Relaxed structures: Rb4SeTe

In Rb4SeTe, every Rb atom was replaced by K or Cs. Each began in the structure of Rb4SeTe, and the atoms and the lattice relaxed within its symmetry.

Rb4SeTe (R-3m), relaxed in r2SCAN+D3(BJ) (GPAW):
{"group": "R-3m", "cell": {"a": 5.82, "c": 28.518}, "sites": [["Rb", "6c", 0, 0, 0.1291], ["Rb", "6c", 0, 0, 0.3794], ["Se", "3b", 0, 0, 0.5], ["Te", "3a", 0, 0, 0]]}

K4SeTe (R-3m), relaxed in r2SCAN (VASP):
{"group": "R-3m", "cell": {"a": 5.615, "c": 27.476}, "sites": [["K", "6c", 0, 0, 0.1293], ["K", "6c", 0, 0, 0.3794], ["Se", "3b", 0, 0, 0.5], ["Te", "3a", 0, 0, 0]]}

K4SeTe (R-3m), relaxed in PBEsol (VASP):
{"group": "R-3m", "cell": {"a": 5.56, "c": 27.22}, "sites": [["K", "6c", 0, 0, 0.1291], ["K", "6c", 0, 0, 0.3793], ["Se", "3b", 0, 0, 0.5], ["Te", "3a", 0, 0, 0]]}

K4SeTe (R-3m), relaxed in r2SCAN+D3(BJ) (GPAW):
{"group": "R-3m", "cell": {"a": 5.542, "c": 27.137}, "sites": [["K", "6c", 0, 0, 0.1293], ["K", "6c", 0, 0, 0.3795], ["Se", "3b", 0, 0, 0.5], ["Te", "3a", 0, 0, 0]]}

Cs4SeTe (R-3m), relaxed in PBEsol (VASP):
{"group": "R-3m", "cell": {"a": 6.045, "c": 29.664}, "sites": [["Cs", "6c", 0, 0, 0.1288], ["Cs", "6c", 0, 0, 0.3793], ["Se", "3b", 0, 0, 0.5], ["Te", "3a", 0, 0, 0]]}

Cs4SeTe (R-3m), relaxed in r2SCAN+D3(BJ) (GPAW):
{"group": "R-3m", "cell": {"a": 6.105, "c": 30.001}, "sites": [["Cs", "6c", 0, 0, 0.1289], ["Cs", "6c", 0, 0, 0.3795], ["Se", "3b", 0, 0, 0.5], ["Te", "3a", 0, 0, 0]]}

K4SeTe (R-3m), held on the lattice of Rb4SeTe, relaxed in r2SCAN (VASP):
{"group": "R-3m", "cell": {"a": 5.875, "c": 28.773}, "sites": [["K", "6c", 0, 0, 0.1287], ["K", "6c", 0, 0, 0.3791], ["Se", "3b", 0, 0, 0.5], ["Te", "3a", 0, 0, 0]]}

K4SeTe (R-3m), held on the lattice of Rb4SeTe, relaxed in PBEsol (VASP):
{"group": "R-3m", "cell": {"a": 5.798, "c": 28.401}, "sites": [["K", "6c", 0, 0, 0.1286], ["K", "6c", 0, 0, 0.379], ["Se", "3b", 0, 0, 0.5], ["Te", "3a", 0, 0, 0]]}

K4SeTe (R-3m), held on the lattice of Rb4SeTe, relaxed in r2SCAN+D3(BJ) (GPAW):
{"group": "R-3m", "cell": {"a": 5.82, "c": 28.519}, "sites": [["K", "6c", 0, 0, 0.1288], ["K", "6c", 0, 0, 0.3791], ["Se", "3b", 0, 0, 0.5], ["Te", "3a", 0, 0, 0]]}
